Relaxed structures: Mg2HfIn

In Mg2HfIn, one In atom in 8 was replaced by Ga, Ge or Cd. All runs used one cell of 32 atoms, in which the atoms and the lattice relaxed.

Mg2HfIn (P4/mmm), relaxed in N12 (VASP):
{"group": "P4/mmm", "cell": {"a": 4.265, "c": 4.523}, "sites": [["Hf", "1a", 0, 0, 0], ["In", "1c", 0.5, 0.5, 0], ["Mg", "2e", 0, 0.5, 0.5]]}

Ga substituting for In in Mg2HfIn (P4/mmm), 1 in 8, relaxed in r2SCAN (our DFT code):
{"group": "I4/mmm", "cell": {"a": 12.154, "c": 9.01}, "sites": [["Ga", "2a", 0, 0, 0], ["Hf", "8i", 0, 0.2433, 0], ["Hf", "8j", 0, 0.25, 0.5], ["In", "2b", 0, 0, 0.5], ["In", "4c", 0, 0.5, 0], ["In", "8h", 0.2499, 0.2499, 0], ["Mg", "16k", 0.1251, 0.3749, 0.25], ["Mg", "16m", 0.1239, 0.1239, 0.2499]]}

Ga substituting for In in Mg2HfIn (P4/mmm), 1 in 8, relaxed in PBEsol (our DFT code):
{"group": "I4/mmm", "cell": {"a": 12.07, "c": 8.974}, "sites": [["Ga", "2a", 0, 0, 0], ["Hf", "8i", 0, 0.2435, 0], ["Hf", "8j", 0, 0.25, 0.5], ["In", "2b", 0, 0, 0.5], ["In", "4c", 0, 0.5, 0], ["In", "8h", 0.2499, 0.2499, 0], ["Mg", "16k", 0.1252, 0.3748, 0.25], ["Mg", "16m", 0.1239, 0.1239, 0.2498]]}

Ga substituting for In in Mg2HfIn (P4/mmm), 1 in 8, relaxed in N12 (VASP):
{"group": "I4/mmm", "cell": {"a": 11.996, "c": 9.042}, "sites": [["Ga", "2a", 0, 0, 0], ["Hf", "8i", 0, 0.2439, 0], ["Hf", "8j", 0, 0.2499, 0.5], ["In", "2b", 0, 0, 0.5], ["In", "4c", 0, 0.5, 0], ["In", "8h", 0.25, 0.25, 0], ["Mg", "16k", 0.1251, 0.3749, 0.25], ["Mg", "16m", 0.124, 0.124, 0.2497]]}

Ga substituting for In in Mg2HfIn (P4/mmm), 1 in 8, relaxed in HSE06 (our DFT code):
{"group": "I4/mmm", "cell": {"a": 12.157, "c": 9.06}, "sites": [["Ga", "2a", 0, 0, 0], ["Hf", "8i", 0, 0.2433, 0], ["Hf", "8j", 0, 0.2501, 0.5], ["In", "2b", 0, 0, 0.5], ["In", "4c", 0, 0.5, 0], ["In", "8h", 0.2499, 0.2499, 0], ["Mg", "16k", 0.1251, 0.3749, 0.25], ["Mg", "16m", 0.124, 0.124, 0.25]]}

Ge substituting for In in Mg2HfIn (P4/mmm), 1 in 8, relaxed in r2SCAN (our DFT code):
{"group": "I4/mmm", "cell": {"a": 12.143, "c": 9.01}, "sites": [["Ge", "2a", 0, 0, 0], ["Hf", "8i", 0, 0.2387, 0], ["Hf", "8j", 0, 0.2508, 0.5], ["In", "2b", 0, 0, 0.5], ["In", "4c", 0, 0.5, 0], ["In", "8h", 0.2493, 0.2493, 0], ["Mg", "16k", 0.1249, 0.3751, 0.25], ["Mg", "16m", 0.1248, 0.1248, 0.2535]]}

Ge substituting for In in Mg2HfIn (P4/mmm), 1 in 8, relaxed in PBEsol (our DFT code):
{"group": "I4/mmm", "cell": {"a": 12.057, "c": 8.978}, "sites": [["Ge", "2a", 0, 0, 0], ["Hf", "8i", 0, 0.2389, 0], ["Hf", "8j", 0, 0.2508, 0.5], ["In", "2b", 0, 0, 0.5], ["In", "4c", 0, 0.5, 0], ["In", "8h", 0.2494, 0.2494, 0], ["Mg", "16k", 0.1249, 0.3751, 0.25], ["Mg", "16m", 0.1247, 0.1247, 0.2533]]}

Ge substituting for In in Mg2HfIn (P4/mmm), 1 in 8, relaxed in N12 (VASP):
{"group": "I4/mmm", "cell": {"a": 11.978, "c": 9.041}, "sites": [["Ge", "2a", 0, 0, 0], ["Hf", "8i", 0, 0.2395, 0], ["Hf", "8j", 0, 0.2505, 0.5], ["In", "2b", 0, 0, 0.5], ["In", "4c", 0, 0.5, 0], ["In", "8h", 0.2496, 0.2496, 0], ["Mg", "16k", 0.1248, 0.3752, 0.25], ["Mg", "16m", 0.1246, 0.1246, 0.2524]]}

Ge substituting for In in Mg2HfIn (P4/mmm), 1 in 8, relaxed in HSE06 (our DFT code):
{"group": "I4/mmm", "cell": {"a": 12.146, "c": 9.056}, "sites": [["Ge", "2a", 0, 0, 0], ["Hf", "8i", 0, 0.238, 0], ["Hf", "8j", 0, 0.251, 0.5], ["In", "2b", 0, 0, 0.5], ["In", "4c", 0, 0.5, 0], ["In", "8h", 0.2493, 0.2493, 0], ["Mg", "16k", 0.1249, 0.3751, 0.25], ["Mg", "16m", 0.1248, 0.1248, 0.2539]]}

Cd substituting for In in Mg2HfIn (P4/mmm), 1 in 8, relaxed in r2SCAN (our DFT code):
{"group": "I4/mmm", "cell": {"a": 12.222, "c": 8.999}, "sites": [["Cd", "2a", 0, 0, 0], ["Hf", "8i", 0, 0.2516, 0], ["Hf", "8j", 0, 0.2494, 0.5], ["In", "2b", 0, 0, 0.5], ["In", "4c", 0, 0.5, 0], ["In", "8h", 0.2498, 0.2498, 0.5], ["Mg", "16k", 0.1253, 0.3747, 0.25], ["Mg", "16m", 0.124, 0.124, 0.2473]]}

Cd substituting for In in Mg2HfIn (P4/mmm), 1 in 8, relaxed in PBEsol (our DFT code):
{"group": "I4/mmm", "cell": {"a": 12.133, "c": 8.965}, "sites": [["Cd", "2a", 0, 0, 0], ["Hf", "8i", 0, 0.2516, 0], ["Hf", "8j", 0, 0.2494, 0.5], ["In", "2b", 0, 0, 0.5], ["In", "4c", 0, 0.5, 0], ["In", "8h", 0.2498, 0.2498, 0.5], ["Mg", "16k", 0.1253, 0.3747, 0.25], ["Mg", "16m", 0.124, 0.124, 0.2473]]}

Cd substituting for In in Mg2HfIn (P4/mmm), 1 in 8, relaxed in N12 (VASP):
{"group": "I4/mmm", "cell": {"a": 12.061, "c": 9.041}, "sites": [["Cd", "2a", 0, 0, 0], ["Hf", "8i", 0, 0.2517, 0], ["Hf", "8j", 0, 0.2495, 0.5], ["In", "2b", 0, 0, 0.5], ["In", "4c", 0, 0.5, 0], ["In", "8h", 0.2499, 0.2499, 0.5], ["Mg", "16k", 0.1253, 0.3747, 0.25], ["Mg", "16m", 0.1241, 0.1241, 0.2477]]}

Cd substituting for In in Mg2HfIn (P4/mmm), 1 in 8, relaxed in HSE06 (our DFT code):
{"group": "I4/mmm", "cell": {"a": 12.225, "c": 9.053}, "sites": [["Cd", "2a", 0, 0, 0], ["Hf", "8i", 0, 0.2518, 0], ["Hf", "8j", 0, 0.2493, 0.5], ["In", "2b", 0, 0, 0.5], ["In", "4c", 0, 0.5, 0], ["In", "8h", 0.2498, 0.2498, 0.5], ["Mg", "16k", 0.1253, 0.3747, 0.25], ["Mg", "16m", 0.124, 0.124, 0.2472]]}
